Magnetic moments of Tb2Cr15Ir2 (R-3m)

The starting structure is that of Sm2Co15Ga2 (R-3m), with Sm replaced by Tb, Co replaced by Cr, and Ga replaced by Ir.

VASP relaxed the atoms and the lattice in PBE, with PBE PAW potentials (Cr_pv, Tb_3, Ir), a 520 eV cutoff, Gaussian smearing of 0.1 eV and 4×4×4 k-points along the computed cell's own vectors. The spins are collinear and spin–orbit coupling is left out, so no moment has an orbital part. An atom's moment is the part within a sphere round it, so the atoms' moments needn't add up to the cell's.

Computing times, on virtual CPUs of a shared Intel Xeon server
Method | k-points | Work | Runs | Total CPU time
PBE (VASP) | 4×4×4 | 1 cell of 19 atoms, relaxed | 10 | 3.5 h
A total includes any relaxation, mostly from another method's geometry, and further runs for band edges, spin states, other properties or references, whose cells and meshes can differ.

The 4f electrons of Tb are frozen in the core, as in Tb³⁺, so no computed moment includes theirs. By Hund's rules the free ion has 9 μB, from spin and orbit together, and a crystal's field can lower that. The PBE formation energy is against the pure elements, each relaxed by the same method, and has no fitted corrections. In a test on known compounds, such values lay typically 0.05 eV per atom from measured enthalpies, and over 0.18 in one case of ten.

The crystal is trigonal (R-3m). Its 19-atom cell in fractional coordinates:
a, b, c = 6.454, 6.454, 6.454 Å; α, β, γ = 82.64°, 82.64°, 82.64°
Cr 0 0.5 0
Cr 0 0 0.5
Cr 0.5 0 0
Cr 0.3154 0 0.6846
Cr 0.6846 0.3154 0
Cr 0 0.6846 0.3154
Cr 0.3154 0.6846 0
Cr 0 0.3154 0.6846
Cr 0.6846 0 0.3154
Cr 0.3381 0.8491 0.3381
Cr 0.3381 0.3381 0.8491
Cr 0.8491 0.3381 0.3381
Cr 0.6619 0.1509 0.6619
Cr 0.6619 0.6619 0.1509
Cr 0.1509 0.6619 0.6619
Tb 0.6504 0.6504 0.6504
Tb 0.3496 0.3496 0.3496
Ir 0.9025 0.9025 0.9025
Ir 0.0975 0.0975 0.0975

Spin moments in μB, without the 4f electrons of Tb, in the same order of atoms:
PBE: 0.00 0.00 0.00 0.00 0.00 0.00 0.00 0.00 0.00 0.00 0.00 0.00 0.00 0.00 0.00 0.00 0.00 0.00 0.00

Property | Method and value
Net spin moment of the 19-atom cell, without the 4f electrons of Tb | PBE gives 0.00 μB
Formation energy | PBE gives 0.161 eV/atom
Volume | PBE gives 13.83 Å³ per atom

In PBE the state given has no atom with a moment of 0.1 μB or more, and no gap or one of under 0.1 eV. Its spins started with sizes of 3 μB on Cr. The crystal was relaxed from a start with parallel spins. No antiparallel start was tried, and one might keep its moments. The relaxation kept the symmetry of the atoms and their starting spins. Any distortions of under 0.02 Å were then averaged out.

As the formation energy is positive, the crystal is unstable against its elements in this method.